Crystal record: ZrV2Ru3 (P4/mmm)

This crystal was modelled from ZrTi2Ru3 (P4/mmm) by replacing Ti by V.

Method
We optimised the atoms and lattice with plane-wave r2SCAN in our DFT code, keeping the symmetry. For comparison we relaxed it with PBEsol (our DFT code).

Computing times, on virtual CPUs of a shared Intel Xeon server
Method | k-points | One run
r2SCAN (our DFT code) | 13×13×4 | 69 s on 1 CPU
PBEsol (our DFT code) | 13×13×4 | 56 s on 1 CPU
OFR2 (VASP) | 13×13×4 | not given
r2SCAN+SOC (our DFT code) | 13×13×4 | 2.2 min on 1 CPU
HSE06 (our DFT code) | 11×11×3 | 65 s on 4 CPUs
HSE12s (our DFT code) | 11×11×3 | 63 s on 4 CPUs
One run is the wall time to compute the 6-atom cell from scratch, at fixed geometry with those k-points, plus any analysis of its bands, orbitals and charges, which differs between methods.

The plasma energy is the unscreened one, from the bands' slopes on the Fermi surface, which was sampled on a fine grid of its own, and not on the k-mesh. It is not the plasmon's energy, which is shifted by transitions between bands. Among metals that have been measured, Drude fits to optical data mostly come within 10% of such values for simple and noble metals. They are up to about 40% lower for transition metals and their compounds, and lower still for strongly correlated ones. The mean over directions is a root mean square. The resistivity is only the part that phonons cause in a perfect, ordered crystal, by the Boltzmann equation with harmonic phonons and no thermal expansion. In tests, half of 74 compounds measured 1.1 to 2 times r2SCAN's value, or 1.2 to 2.1 times PBEsol's, in part from their defects. A quarter measured more, carbides often several times as much, and a few about a third less than was computed. The mean over directions is the inverse of the mean conductivity, and is near a polycrystal's value.

Structure
{"space_group": "P4/mmm (No. 123)", "abc_angstrom": [2.979, 2.979, 9.982], "angles": [90, 90, 90], "sites": [["V", "2g", 0, 0, 0.3433], ["Zr", "1a", 0, 0, 0], ["Ru", "1d", 0.5, 0.5, 0.5], ["Ru", "2h", 0.5, 0.5, 0.2084]]}

Properties
Method | Formation energy (eV/atom) | Volume per atom (Å³) | Resistivity from phonons at 300 K (mean over directions), in μΩ cm | Drude plasma energy (mean over directions), in eV
r2SCAN | −0.400 | 14.76 | 42.08 | 3.91
PBEsol | −0.328 | 14.45 | 43.47 | 4.28

It has no band gap in r2SCAN, and the states at the Fermi level are mainly V d and Ru d. It has none in HSE06 or HSE12s either.

Stability
At 0 K, r2SCAN finds no imaginary vibration in a supercell of 192 atoms, though the machine-learned potential PET-MAD-S 1.6 finds a vibration that is very soft or unstable.